Relaxed structures: NbRuGe

One point defect at a time was put into NbRuGe: Ru-on-Ge antisite; Ru-on-Nb antisite; Ru vacancy. The perfect cell has 36 atoms. Its lattice was held, and the atoms relaxed.

NbRuGe (P-6m2), relaxed in r2SCAN+D3(BJ)-ATM:
{"group": "P-6m2", "cell": {"a": 4.26, "c": 2.908}, "sites": [["Ge", "1d", "1/3", "2/3", 0.5], ["Nb", "1e", "2/3", "1/3", 0], ["Ru", "1b", 0, 0, 0.5]]}

A neutral Ru-on-Ge antisite in NbRuGe (P-6m2), 36-atom cell, relaxed in r2SCAN:
{"group": "P-6m2", "cell": {"a": 8.539, "c": 8.753}, "sites": [["Ge", "2g", 0, 0, 0.3016], ["Ge", "3j", 0.0013, 0.5006, 0], ["Ge", "6n", 0.0012, 0.5006, 0.3363], ["Nb", "1f", "2/3", "1/3", 0.5], ["Nb", "2i", "2/3", "1/3", 0.1635], ["Nb", "3k", 0.1609, 0.3218, 0.5], ["Nb", "6n", 0.1684, 0.3368, 0.1681], ["Ru", "1a", 0, 0, 0], ["Ru", "1c", "1/3", "2/3", 0], ["Ru", "2h", "1/3", "2/3", 0.3349], ["Ru", "3j", 0.3403, 0.1702, 0], ["Ru", "6n", 0.3327, 0.1663, 0.3336]]}

A neutral Ru-on-Ge antisite in NbRuGe (P-6m2), 36-atom cell, relaxed in PBEsol:
{"group": "P-6m2", "cell": {"a": 8.499, "c": 8.688}, "sites": [["Ge", "2g", 0, 0, 0.304], ["Ge", "3j", 0.0011, 0.5005, 0], ["Ge", "6n", 0.0013, 0.5006, 0.3358], ["Nb", "1f", "2/3", "1/3", 0.5], ["Nb", "2i", "2/3", "1/3", 0.1642], ["Nb", "3k", 0.1612, 0.3225, 0.5], ["Nb", "6n", 0.1681, 0.3362, 0.1676], ["Ru", "1a", 0, 0, 0], ["Ru", "1c", "1/3", "2/3", 0], ["Ru", "2h", "1/3", "2/3", 0.335], ["Ru", "3j", 0.3392, 0.1696, 0], ["Ru", "6n", 0.3329, 0.1665, 0.3335]]}

A neutral Ru-on-Ge antisite in NbRuGe (P-6m2), 36-atom cell, relaxed in r2SCAN+D3(BJ)-ATM:
{"group": "P-6m2", "cell": {"a": 8.519, "c": 8.723}, "sites": [["Ge", "2g", 0, 0, 0.3021], ["Ge", "3j", 0.0013, 0.5006, 0], ["Ge", "6n", 0.0012, 0.5006, 0.3363], ["Nb", "1f", "2/3", "1/3", 0.5], ["Nb", "2i", "2/3", "1/3", 0.1636], ["Nb", "3k", 0.1609, 0.3218, 0.5], ["Nb", "6n", 0.1684, 0.3369, 0.1681], ["Ru", "1a", 0, 0, 0], ["Ru", "1c", "1/3", "2/3", 0], ["Ru", "2h", "1/3", "2/3", 0.335], ["Ru", "3j", 0.3402, 0.1701, 0], ["Ru", "6n", 0.3327, 0.1664, 0.3336]]}

A neutral Ru-on-Nb antisite in NbRuGe (P-6m2), 36-atom cell, relaxed in r2SCAN:
{"group": "P-6m2", "cell": {"a": 8.539, "c": 8.753}, "sites": [["Ge", "1d", "1/3", "2/3", 0.5], ["Ge", "2h", "1/3", "2/3", 0.1692], ["Ge", "3k", 0.3324, 0.1662, 0.5], ["Ge", "6n", 0.3326, 0.1663, 0.1622], ["Nb", "2g", 0, 0, 0.3227], ["Nb", "3j", 0.5006, 0.0012, 0], ["Nb", "6n", 0.0008, 0.5004, 0.334], ["Ru", "1a", 0, 0, 0], ["Ru", "1f", "2/3", "1/3", 0.5], ["Ru", "2i", "2/3", "1/3", 0.1654], ["Ru", "3k", 0.165, 0.33, 0.5], ["Ru", "6n", 0.1648, 0.3296, 0.1651]]}

A neutral Ru-on-Nb antisite in NbRuGe (P-6m2), 36-atom cell, relaxed in PBEsol:
{"group": "P-6m2", "cell": {"a": 8.499, "c": 8.688}, "sites": [["Ge", "1d", "1/3", "2/3", 0.5], ["Ge", "2h", "1/3", "2/3", 0.1686], ["Ge", "3k", 0.3325, 0.1662, 0.5], ["Ge", "6n", 0.3325, 0.1663, 0.1628], ["Nb", "2g", 0, 0, 0.3234], ["Nb", "3j", 0.5007, 0.0015, 0], ["Nb", "6n", 0.0008, 0.5004, 0.3338], ["Ru", "1a", 0, 0, 0], ["Ru", "1f", "2/3", "1/3", 0.5], ["Ru", "2i", "2/3", "1/3", 0.1657], ["Ru", "3k", 0.1654, 0.3307, 0.5], ["Ru", "6n", 0.165, 0.33, 0.1649]]}

A neutral Ru-on-Nb antisite in NbRuGe (P-6m2), 36-atom cell, relaxed in r2SCAN+D3(BJ)-ATM:
{"group": "P-6m2", "cell": {"a": 8.519, "c": 8.723}, "sites": [["Ge", "1d", "1/3", "2/3", 0.5], ["Ge", "2h", "1/3", "2/3", 0.1691], ["Ge", "3k", 0.3325, 0.1662, 0.5], ["Ge", "6n", 0.3326, 0.1663, 0.1623], ["Nb", "2g", 0, 0, 0.3229], ["Nb", "3j", 0.5006, 0.0012, 0], ["Nb", "6n", 0.0009, 0.5004, 0.334], ["Ru", "1a", 0, 0, 0], ["Ru", "1f", "2/3", "1/3", 0.5], ["Ru", "2i", "2/3", "1/3", 0.1655], ["Ru", "3k", 0.165, 0.3301, 0.5], ["Ru", "6n", 0.1648, 0.3296, 0.1651]]}

A neutral Ru vacancy in NbRuGe (P-6m2), 36-atom cell, relaxed in r2SCAN:
{"group": "P-6m2", "cell": {"a": 8.539, "c": 8.753}, "sites": [["Ge", "1e", "2/3", "1/3", 0], ["Ge", "2i", "2/3", "1/3", 0.3284], ["Ge", "3j", 0.157, 0.3141, 0], ["Ge", "6n", 0.1664, 0.3328, 0.3307], ["Nb", "1d", "1/3", "2/3", 0.5], ["Nb", "2h", "1/3", "2/3", 0.1609], ["Nb", "3k", 0.3347, 0.1674, 0.5], ["Nb", "6n", 0.3308, 0.1654, 0.1698], ["Ru", "2g", 0, 0, 0.3425], ["Ru", "3j", 0.0055, 0.5027, 0], ["Ru", "6n", 0.5001, 0.0002, 0.3323]]}

A neutral Ru vacancy in NbRuGe (P-6m2), 36-atom cell, relaxed in PBEsol:
{"group": "P-6m2", "cell": {"a": 8.499, "c": 8.688}, "sites": [["Ge", "1e", "2/3", "1/3", 0], ["Ge", "2i", "2/3", "1/3", 0.3291], ["Ge", "3j", 0.1555, 0.311, 0], ["Ge", "6n", 0.1664, 0.3329, 0.3309], ["Nb", "1d", "1/3", "2/3", 0.5], ["Nb", "2h", "1/3", "2/3", 0.1613], ["Nb", "3k", 0.3345, 0.1672, 0.5], ["Nb", "6n", 0.3327, 0.1663, 0.1697], ["Ru", "2g", 0, 0, 0.3412], ["Ru", "3j", 0.0061, 0.5031, 0], ["Ru", "6n", 0.5001, 0.0001, 0.3326]]}

A neutral Ru vacancy in NbRuGe (P-6m2), 36-atom cell, relaxed in r2SCAN+D3(BJ)-ATM:
{"group": "P-6m2", "cell": {"a": 8.519, "c": 8.723}, "sites": [["Ge", "1e", "2/3", "1/3", 0], ["Ge", "2i", "2/3", "1/3", 0.3283], ["Ge", "3j", 0.1568, 0.3135, 0], ["Ge", "6n", 0.1664, 0.3329, 0.3308], ["Nb", "1d", "1/3", "2/3", 0.5], ["Nb", "2h", "1/3", "2/3", 0.161], ["Nb", "3k", 0.3348, 0.1674, 0.5], ["Nb", "6n", 0.3307, 0.1653, 0.1696], ["Ru", "2g", 0, 0, 0.3421], ["Ru", "3j", 0.0055, 0.5028, 0], ["Ru", "6n", 0.5001, 0.0002, 0.3324]]}
